Relaxed structures: Ta3Mo5

One point defect at a time was put into Ta3Mo5: Mo vacancy (next to 8 Mo); Ta-on-Mo antisite (next to 8 Mo). The perfect cell has 32 atoms. Its lattice was held, and the atoms relaxed.

A neutral Mo vacancy (next to 8 Mo) in Ta3Mo5 (Im-3m), 32-atom cell, relaxed in r2SCAN:
{"group": "Fm-3m", "cell": {"a": 12.802}, "sites": [["Mo", "4b", 0, 0, 0.5], ["Mo", "8c", 0.25, 0.25, 0.25], ["Mo", "32f", 0.1245, 0.1245, 0.1245], ["Mo", "32f", 0.1253, 0.1253, 0.3747], ["Ta", "24d", 0, 0.25, 0.25], ["Ta", "24e", 0, 0, 0.2499]]}

A neutral Mo vacancy (next to 8 Mo) in Ta3Mo5 (Im-3m), 32-atom cell, relaxed in PBEsol:
{"group": "Fm-3m", "cell": {"a": 12.722}, "sites": [["Mo", "4b", 0, 0, 0.5], ["Mo", "8c", 0.25, 0.25, 0.25], ["Mo", "32f", 0.1245, 0.1245, 0.1245], ["Mo", "32f", 0.1252, 0.1252, 0.3748], ["Ta", "24d", 0, 0.25, 0.25], ["Ta", "24e", 0, 0, 0.2496]]}

A neutral Mo vacancy (next to 8 Mo) in Ta3Mo5 (Im-3m), 32-atom cell, relaxed in r2SCAN+SOC:
{"group": "Fm-3m", "cell": {"a": 12.802}, "sites": [["Mo", "4b", 0, 0, 0.5], ["Mo", "8c", 0.25, 0.25, 0.25], ["Mo", "32f", 0.1245, 0.1245, 0.1245], ["Mo", "32f", 0.1253, 0.1253, 0.3747], ["Ta", "24d", 0, 0.25, 0.25], ["Ta", "24e", 0, 0, 0.2499]]}

A neutral Ta-on-Mo antisite (next to 8 Mo) in Ta3Mo5 (Im-3m), 32-atom cell, relaxed in r2SCAN:
{"group": "Fm-3m", "cell": {"a": 12.802}, "sites": [["Mo", "4b", 0, 0, 0.5], ["Mo", "8c", 0.25, 0.25, 0.25], ["Mo", "32f", 0.1246, 0.1246, 0.3754], ["Mo", "32f", 0.1261, 0.1261, 0.1261], ["Ta", "4a", 0, 0, 0], ["Ta", "24d", 0, 0.25, 0.25], ["Ta", "24e", 0, 0, 0.2497]]}

A neutral Ta-on-Mo antisite (next to 8 Mo) in Ta3Mo5 (Im-3m), 32-atom cell, relaxed in PBEsol:
{"group": "Fm-3m", "cell": {"a": 12.722}, "sites": [["Mo", "4b", 0, 0, 0.5], ["Mo", "8c", 0.25, 0.25, 0.25], ["Mo", "32f", 0.1247, 0.1247, 0.3753], ["Mo", "32f", 0.126, 0.126, 0.126], ["Ta", "4a", 0, 0, 0], ["Ta", "24d", 0, 0.25, 0.25], ["Ta", "24e", 0, 0, 0.2499]]}

A neutral Ta-on-Mo antisite (next to 8 Mo) in Ta3Mo5 (Im-3m), 32-atom cell, relaxed in r2SCAN+SOC:
{"group": "Fm-3m", "cell": {"a": 12.802}, "sites": [["Mo", "4b", 0, 0, 0.5], ["Mo", "8c", 0.25, 0.25, 0.25], ["Mo", "32f", 0.1246, 0.1246, 0.3754], ["Mo", "32f", 0.1261, 0.1261, 0.1261], ["Ta", "4a", 0, 0, 0], ["Ta", "24d", 0, 0.25, 0.25], ["Ta", "24e", 0, 0, 0.2496]]}
